Computed properties of InAlWO6 (P-31c)

The starting structure is a calculated one from the Alexandria database (agm005080958).

Method
Structure relaxed by r2SCAN in the program VASP. Also run on that structure: the hybrid HSE06 (VASP). Relaxed separately: PBEsol (GPAW).

Computing times, on virtual CPUs of a shared AMD EPYC server
Method | k-points | One run
r2SCAN (VASP) | 5×5×2 | not given
r2SCAN (GPAW) | 5×5×2 | 30 min on 8 CPUs
PBEsol (GPAW) | 5×5×2 | 4.4 min on 4 CPUs
r2SCAN+rVV10 (VASP) | 5×5×2 | not given
mBEEF (VASP) | 5×5×2 | not given
HSE12 (VASP) | 3×3×1 | not given
HSE06 (VASP) | 3×3×1 | not given
One run is the wall time to compute the 18-atom cell from scratch, at fixed geometry with those k-points, plus any analysis of its bands, orbitals and charges, which differs between methods.

Spin-orbit coupling is left out of the properties listed below, though the crystal holds W.

Structure
The crystal is trigonal (P-31c). Its primitive cell in fractional coordinates:
a, b, c = 4.992, 4.992, 9.194 Å; α, β, γ = 90°, 90°, 120°
O 0.0038 0.3605 0.1374
O 0.9962 0.6395 0.8626
O 0.6395 0.6433 0.1374
O 0.3605 0.3567 0.8626
O 0.3567 0.9962 0.1374
O 0.6433 0.0038 0.8626
O 0.6395 0.9962 0.3626
O 0.3605 0.0038 0.6374
O 0.3567 0.3605 0.3626
O 0.6433 0.6395 0.6374
O 0.0038 0.6433 0.3626
O 0.9962 0.3567 0.6374
Al 0.3333 0.6667 0.25
Al 0.6667 0.3333 0.75
In 0 0 0
In 0 0 0.5
W 0.6667 0.3333 0.25
W 0.3333 0.6667 0.75

Properties
Band gap (eV): r2SCAN gives 3.02, HSE06 gives 4.01, PBEsol gives 2.55
Formation energy (eV/atom): r2SCAN gives −2.478, PBEsol gives −2.262
Volume per atom (Å³): r2SCAN gives 11.02, PBEsol gives 10.99
Harmonic-mean electron mass (m_e): r2SCAN gives 1.032, PBEsol gives 0.960

In r2SCAN the gap is indirect; the valence edge is mainly O p; the conduction edge is mainly W d.

Stability
At 0 K, the machine-learned potential PET-MAD-S 1.6 finds no imaginary vibration in a supercell of 72 atoms.